Relaxed structures: CsSrBr3

In CsSrBr3, every Sr atom was replaced by Ba or Pb. Each began in the structure of CsSrBr3, and the atoms and the lattice relaxed within its symmetry.

CsPbBr3 (Pnma), relaxed in PBE (VASP):
{"group": "Pnma", "cell": {"a": 8.52, "b": 11.891, "c": 8.281}, "sites": [["Br", "4c", 0.0149, 0.25, 0.9249], ["Br", "8d", 0.2081, 0.0385, 0.2941], ["Cs", "4c", 0.0561, 0.75, 0.5161], ["Pb", "4a", 0, 0, 0]]}

CsBaBr3 (Pnma), held on the lattice of CsSrBr3, relaxed in PBE (VASP):
{"group": "Pnma", "cell": {"a": 8.552, "b": 11.916, "c": 8.32}, "sites": [["Ba", "4a", 0, 0, 0], ["Br", "4c", 0.0295, 0.25, 0.8775], ["Br", "8d", 0.1895, 0.0599, 0.3144], ["Cs", "4c", 0.0824, 0.75, 0.527]]}
